Computed properties of La2Sc2N3F3 (Pm)

This crystal was derived from La2Y2N3F3 (Pm; itself made from La2O3 by substitution) by replacing Y by Sc.

Structure relaxed by r2SCAN in the program VASP. Relaxed separately: PBEsol (VASP) and the machine-learned potential SevenNet-l3i5+D3(BJ).

Computing times, on virtual CPUs of a shared Intel Xeon server
Method | k-points | One run
r2SCAN (VASP) | 4×7×4 | 3.8 min on 4 CPUs
PBEsol (VASP) | 4×7×4 | 4 min on 2 CPUs
SevenNet-l3i5+D3(BJ) | n/a | under 1 s on 1 CPU
One run is the wall time to compute the 10-atom cell from scratch, at fixed geometry with those k-points, plus any analysis of its bands, orbitals and charges, which differs between methods.

A machine-learned potential finds that this structure, once disturbed, distorts and gains at least 7 meV per atom.

data_La2Sc2N3F3
_symmetry_space_group_name_H-M 'Pm'
_symmetry_Int_Tables_number 6
_cell_length_a 5.9
_cell_length_b 3.647
_cell_length_c 7.083
_cell_angle_alpha 90
_cell_angle_beta 93.77
_cell_angle_gamma 90
loop_
_atom_site_label
_atom_site_fract_x
_atom_site_fract_y
_atom_site_fract_z
N1 0.6342 0.5 0.193
N2 0.9511 0 0.004
N3 0.3768 0.5 0.8299
F1 0.3667 0 0.3695
F2 0.7646 0 0.6052
F3 0.0256 0.5 0.4423
Sc1 0.7355 0 0.3052
Sc2 0.7234 0.5 0.9239
La1 0.2281 0.5 0.1417
La2 0.194 0 0.6853

At 0 K, SevenNet-l3i5+D3(BJ) finds it unstable against strain.

Property | r2SCAN | PBEsol | SevenNet-l3i5+D3(BJ)
Band gap (eV) | 1.80 | 1.43 | n/a
Formation energy (eV/atom) | −2.749 | −2.529 | −2.582
Volume per atom (Å³) | 15.21 | 14.83 | 14.92
Harmonic-mean electron mass (m_e) | 0.955 | 0.918 | n/a
Harmonic-mean hole mass (m_e) | 1.39 | 1.43 | n/a

In r2SCAN the gap is indirect; the valence edge is mainly N p; the conduction edge is mainly Sc d and La d.